Relaxed structures: LaCuO2

One point defect at a time was put into strained LaCuO2: O vacancy; Cu vacancy; Cu interstitial. The perfect cell has 28 atoms. Its lattice was held, and the atoms relaxed.

LaCuO2 (R-3m), under -1.5% of biaxial strain in the (0001) plane (on the ordered crystal's own axes), relaxed in PBE:
{"group": "R-3m", "cell": {"a": 3.808, "c": 17.225}, "sites": [["Cu", "3a", 0, 0, 0], ["La", "3b", 0, 0, 0.5], ["O", "6c", 0, 0, 0.1054]]}

A neutral O vacancy in LaCuO2 (R-3m), under -1.5% of biaxial strain in the (0001) plane (on the ordered crystal's own axes), 28-atom cell, relaxed in PBE:
{"group": "R3", "cell": {"a": 10.075, "c": 17.225}, "sites": [["Cu", "3a", 0, 0, 0.9835], ["Cu", "9b", 0.0455, 0.2317, 0.669], ["Cu", "9b", 0.1407, 0.7109, 0.9996], ["La", "3a", 0, 0, 0.5012], ["La", "9b", 0.0445, 0.2344, 0.1618], ["La", "9b", 0.1392, 0.7166, 0.5049], ["O", "3a", 0, 0, 0.1014], ["O", "9b", 0.0433, 0.2354, 0.5629], ["O", "9b", 0.0462, 0.2282, 0.7755], ["O", "9b", 0.1397, 0.7104, 0.1056], ["O", "9b", 0.144, 0.7103, 0.8938]]}

A neutral Cu vacancy in LaCuO2 (R-3m), under -1.5% of biaxial strain in the (0001) plane (on the ordered crystal's own axes), 28-atom cell, spin-polarized, relaxed in PBE:
{"group": "R-3", "cell": {"a": 10.075, "c": 17.225}, "sites": [["Cu", "18f", 0.0444, 0.2343, 0.6663], ["La", "3b", 0, 0, 0.5], ["La", "18f", 0.0485, 0.233, 0.1639], ["O", "6c", 0, 0, 0.1156], ["O", "18f", 0.0452, 0.2363, 0.5619], ["O", "18f", 0.0498, 0.2422, 0.7706]]}

A neutral Cu interstitial in LaCuO2 (R-3m), under -1.5% of biaxial strain in the (0001) plane (on the ordered crystal's own axes), 28-atom cell, spin-polarized, relaxed in PBE:
{"group": "R3", "cell": {"a": 10.075, "c": 17.225}, "sites": [["Cu", "3a", 0, 0, 0.1436], ["Cu", "3a", 0, 0, 0.4542], ["Cu", "9b", 0.0501, 0.2378, 0.8071], ["Cu", "9b", 0.1314, 0.7194, 0.143], ["La", "3a", 0, 0, 0.6346], ["La", "9b", 0.0472, 0.2383, 0.3107], ["La", "9b", 0.1454, 0.7156, 0.6409], ["O", "3a", 0, 0, 0.0378], ["O", "3a", 0, 0, 0.2496], ["O", "9b", 0.0473, 0.2339, 0.7014], ["O", "9b", 0.0489, 0.2406, 0.9126], ["O", "9b", 0.1349, 0.7186, 0.2486], ["O", "9b", 0.1358, 0.7175, 0.037]]}
